Relaxed structures: RbLiMoO4

Biaxial strain was applied to RbLiMoO4 in the (0001) plane. Positive strain is tensile. The atoms and the rest of the lattice relaxed, so that the only stress is the imposed one.

RbLiMoO4 (P31c), -0.5% biaxial strain in the (0001) plane, relaxed in HSE06 (VASP):
{"group": "P31c", "cell": {"a": 5.552, "c": 9.609}, "sites": [["Li", "2b", "1/3", "2/3", 0.179], ["Mo", "2b", "1/3", "2/3", 0.7948], ["O", "2b", "1/3", "2/3", 0.9778], ["O", "6c", 0.0229, 0.3793, 0.7361], ["Rb", "2a", 0, 0, 0.0174]]}

RbLiMoO4 (P31c), -0.5% biaxial strain in the (0001) plane, relaxed in PBEsol (VASP):
{"group": "P31c", "cell": {"a": 5.488, "c": 9.545}, "sites": [["Li", "2b", "1/3", "2/3", 0.1812], ["Mo", "2b", "1/3", "2/3", 0.7949], ["O", "2b", "1/3", "2/3", 0.9805], ["O", "6c", 0.0213, 0.3676, 0.736], ["Rb", "2a", 0, 0, 0.0127]]}

RbLiMoO4 (P31c), -0.5% biaxial strain in the (0001) plane, relaxed in r2SCAN (VASP):
{"group": "P31c", "cell": {"a": 5.481, "c": 9.586}, "sites": [["Li", "2b", "1/3", "2/3", 0.1798], ["Mo", "2b", "1/3", "2/3", 0.7954], ["O", "2b", "1/3", "2/3", 0.9803], ["O", "6c", 0.02, 0.368, 0.7369], ["Rb", "2a", 0, 0, 0.011]]}

RbLiMoO4 (P31c), +0.5% biaxial strain in the (0001) plane, relaxed in HSE06 (VASP):
{"group": "P31c", "cell": {"a": 5.608, "c": 9.559}, "sites": [["Li", "2b", "1/3", "2/3", 0.18], ["Mo", "2b", "1/3", "2/3", 0.7942], ["O", "2b", "1/3", "2/3", 0.978], ["O", "6c", 0.024, 0.3837, 0.7353], ["Rb", "2a", 0, 0, 0.019]]}

RbLiMoO4 (P31c), +0.5% biaxial strain in the (0001) plane, relaxed in PBEsol (VASP):
{"group": "P31c", "cell": {"a": 5.543, "c": 9.489}, "sites": [["Li", "2b", "1/3", "2/3", 0.1824], ["Mo", "2b", "1/3", "2/3", 0.7943], ["O", "2b", "1/3", "2/3", 0.9807], ["O", "6c", 0.0225, 0.3718, 0.7353], ["Rb", "2a", 0, 0, 0.0139]]}

RbLiMoO4 (P31c), +0.5% biaxial strain in the (0001) plane, relaxed in r2SCAN (VASP):
{"group": "P31c", "cell": {"a": 5.536, "c": 9.525}, "sites": [["Li", "2b", "1/3", "2/3", 0.1813], ["Mo", "2b", "1/3", "2/3", 0.7948], ["O", "2b", "1/3", "2/3", 0.9807], ["O", "6c", 0.0213, 0.372, 0.7363], ["Rb", "2a", 0, 0, 0.0117]]}

RbLiMoO4 (P31c), +1% biaxial strain in the (0001) plane, relaxed in HSE06 (VASP):
{"group": "P31c", "cell": {"a": 5.636, "c": 9.535}, "sites": [["Li", "2b", "1/3", "2/3", 0.1804], ["Mo", "2b", "1/3", "2/3", 0.7938], ["O", "2b", "1/3", "2/3", 0.978], ["O", "6c", 0.0246, 0.386, 0.7349], ["Rb", "2a", 0, 0, 0.0202]]}

RbLiMoO4 (P31c), +1% biaxial strain in the (0001) plane, relaxed in PBEsol (VASP):
{"group": "P31c", "cell": {"a": 5.571, "c": 9.464}, "sites": [["Li", "2b", "1/3", "2/3", 0.1829], ["Mo", "2b", "1/3", "2/3", 0.794], ["O", "2b", "1/3", "2/3", 0.9808], ["O", "6c", 0.0231, 0.374, 0.7349], ["Rb", "2a", 0, 0, 0.0148]]}

RbLiMoO4 (P31c), +1% biaxial strain in the (0001) plane, relaxed in r2SCAN (VASP):
{"group": "P31c", "cell": {"a": 5.563, "c": 9.491}, "sites": [["Li", "2b", "1/3", "2/3", 0.1824], ["Mo", "2b", "1/3", "2/3", 0.7945], ["O", "2b", "1/3", "2/3", 0.9809], ["O", "6c", 0.022, 0.374, 0.7359], ["Rb", "2a", 0, 0, 0.0118]]}

RbLiMoO4 (P31c), +1% biaxial strain in the (0001) plane, other dimensions held, relaxed in HSE06 (VASP):
{"group": "P31c", "cell": {"a": 5.636, "c": 9.583}, "sites": [["Li", "2b", "1/3", "2/3", 0.1795], ["Mo", "2b", "1/3", "2/3", 0.7939], ["O", "2b", "1/3", "2/3", 0.9773], ["O", "6c", 0.0244, 0.3867, 0.735], ["Rb", "2a", 0, 0, 0.0215]]}

RbLiMoO4 (P31c), +1% biaxial strain in the (0001) plane, other dimensions held, relaxed in PBEsol (VASP):
{"group": "P31c", "cell": {"a": 5.571, "c": 9.517}, "sites": [["Li", "2b", "1/3", "2/3", 0.1819], ["Mo", "2b", "1/3", "2/3", 0.7941], ["O", "2b", "1/3", "2/3", 0.9801], ["O", "6c", 0.0229, 0.3747, 0.735], ["Rb", "2a", 0, 0, 0.0161]]}

RbLiMoO4 (P31c), +1% biaxial strain in the (0001) plane, other dimensions held, relaxed in r2SCAN (VASP):
{"group": "P31c", "cell": {"a": 5.563, "c": 9.558}, "sites": [["Li", "2b", "1/3", "2/3", 0.1806], ["Mo", "2b", "1/3", "2/3", 0.7947], ["O", "2b", "1/3", "2/3", 0.9801], ["O", "6c", 0.0218, 0.375, 0.7361], ["Rb", "2a", 0, 0, 0.0137]]}
